InB3N4 (R3m)

This crystal was built from InAl3N4 (R3m; itself made from AlN by substitution) by replacing Al by B.

Structure relaxed by r2SCAN in the program VASP. Also run on that structure: the hybrid HSE06 (VASP) and RPA@r2SCAN (VASP). Relaxed separately: PBEsol (VASP).

Computing times, on virtual CPUs of a shared Intel Xeon server
Method | k-points | One run
r2SCAN (VASP) | 15×15×15 | 3.4 min on 4 CPUs
PBEsol (VASP) | 15×15×15 | 5.4 min on 1 CPU
r2SCAN+rVV10 (VASP) | 15×15×15 | 9.2 min on 2 CPUs
SCAN+rVV10 (VASP) | 15×15×15 | 2.9 min on 4 CPUs
HSE06 (VASP) | 6×6×6 | 11 min on 16 CPUs
RPA@r2SCAN (VASP) | n/a | 28 min on 16 CPUs
One run is the wall time to compute the 8-atom cell from scratch, at fixed geometry with those k-points, plus any analysis of its bands, orbitals and charges, which differs between methods. Semilocal runs correct the energies, forces and stresses of HSE06 (VASP) for a coarse k-mesh, and a single run's time leaves them out. The RPA's time for a cell covers about twenty starts of its program, on the primitive cell and several k-meshes, which count as one run.

The RPA's numerical error is about 5 meV per atom in a crystal with a clear gap and 15 in one without, or at times three times that, so it doesn't resolve smaller differences. The HSE06 k-mesh is coarse, which can put its gap about 0.05 eV off. The density of states is a broadened average over interpolated bands, and can be 20% or more from the value at the Fermi level itself.

Trigonal, R3m (No. 160, hexagonal axes), with a = 2.791 Å, c = 28.439 Å
N 3a (0, 0, 0.7071), 3a (0, 0, 0.4449), 3a (0, 0, 0.1839), 3a (0, 0, 0.9219)
B 3a (0, 0, 0.7588), 3a (0, 0, 0.4980), 3a (0, 0, 0.2374)
In 3a (0, 0, 0.9978)

Property | Method and value
Band gap (eV) | r2SCAN gives 0.25, HSE06 gives 1.10, PBEsol gives 0.00
Formation energy (eV/atom) | r2SCAN gives −0.396, PBEsol gives −0.433, RPA@r2SCAN gives −0.327
Volume per atom (Å³) | r2SCAN gives 7.99, PBEsol gives 7.90
Density of states at E_F (states/eV per atom) | PBEsol gives 0.13

The r2SCAN gap is so narrow that the bands may be crossed or inverted.

At 0 K, the machine-learned potential PET-OMAD-S finds no imaginary vibration in a supercell of 32 atoms.